Relaxed structures: Hf3VFe4

In Hf3VFe4, every Fe atom was replaced by Co or Ni. Each began in the structure of Hf3VFe4, and the atoms and the lattice relaxed within its symmetry.

Hf3VFe4 (P4/mmm), spin-polarized, relaxed in LDA (our DFT code):
{"group": "P4/mmm", "cell": {"a": 3.001, "c": 12.036}, "sites": [["Fe", "2h", 0.5, 0.5, 0.1295], ["Fe", "2h", 0.5, 0.5, 0.3912], ["Hf", "1a", 0, 0, 0], ["Hf", "2g", 0, 0, 0.258], ["V", "1b", 0, 0, 0.5]]}

Hf3VFe4 (P4/mmm), spin-polarized, relaxed in N12 (VASP):
{"group": "P4/mmm", "cell": {"a": 3.039, "c": 12.113}, "sites": [["Fe", "2h", 0.5, 0.5, 0.1291], ["Fe", "2h", 0.5, 0.5, 0.3903], ["Hf", "1a", 0, 0, 0], ["Hf", "2g", 0, 0, 0.2579], ["V", "1b", 0, 0, 0.5]]}

Hf3VCo4 (P4/mmm), spin-polarized, relaxed in LDA (our DFT code) (doubtful):
{"group": "P4/mmm", "cell": {"a": 2.998, "c": 12.175}, "sites": [["Co", "2h", 0.5, 0.5, 0.131], ["Co", "2h", 0.5, 0.5, 0.3976], ["Hf", "1a", 0, 0, 0], ["Hf", "2g", 0, 0, 0.2602], ["V", "1b", 0, 0, 0.5]]}

Hf3VCo4 (P4/mmm), spin-polarized, relaxed in N12 (VASP):
{"group": "P4/mmm", "cell": {"a": 3.071, "c": 12.102}, "sites": [["Co", "2h", 0.5, 0.5, 0.1299], ["Co", "2h", 0.5, 0.5, 0.3902], ["Hf", "1a", 0, 0, 0], ["Hf", "2g", 0, 0, 0.2604], ["V", "1b", 0, 0, 0.5]]}

Hf3VNi4 (P4/mmm), spin-polarized, unstable to distortion according to a learned potential, relaxed in LDA (our DFT code) (doubtful):
{"group": "P4/mmm", "cell": {"a": 3.041, "c": 12.177}, "sites": [["Hf", "1a", 0, 0, 0], ["Hf", "2g", 0, 0, 0.2622], ["Ni", "2h", 0.5, 0.5, 0.1285], ["Ni", "2h", 0.5, 0.5, 0.4], ["V", "1b", 0, 0, 0.5]]}

Hf3VNi4 (P4/mmm), spin-polarized, unstable to distortion according to a learned potential, relaxed in N12 (VASP):
{"group": "P4/mmm", "cell": {"a": 3.123, "c": 11.94}, "sites": [["Hf", "1a", 0, 0, 0], ["Hf", "2g", 0, 0, 0.2647], ["Ni", "2h", 0.5, 0.5, 0.1341], ["Ni", "2h", 0.5, 0.5, 0.3938], ["V", "1b", 0, 0, 0.5]]}

Hf3VNi4 (P4/mmm), spin-polarized, unstable to distortion according to a learned potential, relaxed in r2SCAN (our DFT code) (doubtful):
{"group": "P4/mmm", "cell": {"a": 3.144, "c": 12.07}, "sites": [["Hf", "1a", 0, 0, 0], ["Hf", "2g", 0, 0, 0.264], ["Ni", "2h", 0.5, 0.5, 0.137], ["Ni", "2h", 0.5, 0.5, 0.3908], ["V", "1b", 0, 0, 0.5]]}
